Relaxed structures: TlPbI2Br

Hydrostatic pressure was applied to TlPbI2Br. The atoms and the lattice relaxed at each pressure.

TlPbI2Br (P4/mmm), at 1.5 GPa, relaxed in PBEsol (Quantum ESPRESSO):
{"group": "P4/mmm", "cell": {"a": 6.075, "c": 5.647}, "sites": [["Br", "1b", 0, 0, 0.5], ["I", "2f", 0, 0.5, 0], ["Pb", "1a", 0, 0, 0], ["Tl", "1d", 0.5, 0.5, 0.5]]}

TlPbI2Br (P4/mmm), at 3 GPa, relaxed in PBEsol (Quantum ESPRESSO):
{"group": "P4/mmm", "cell": {"a": 5.969, "c": 5.557}, "sites": [["Br", "1b", 0, 0, 0.5], ["I", "2f", 0, 0.5, 0], ["Pb", "1a", 0, 0, 0], ["Tl", "1d", 0.5, 0.5, 0.5]]}

TlPbI2Br (P4/mmm), at 6 GPa, relaxed in PBEsol (Quantum ESPRESSO):
{"group": "P4/mmm", "cell": {"a": 5.815, "c": 5.421}, "sites": [["Br", "1b", 0, 0, 0.5], ["I", "2f", 0, 0.5, 0], ["Pb", "1a", 0, 0, 0], ["Tl", "1d", 0.5, 0.5, 0.5]]}
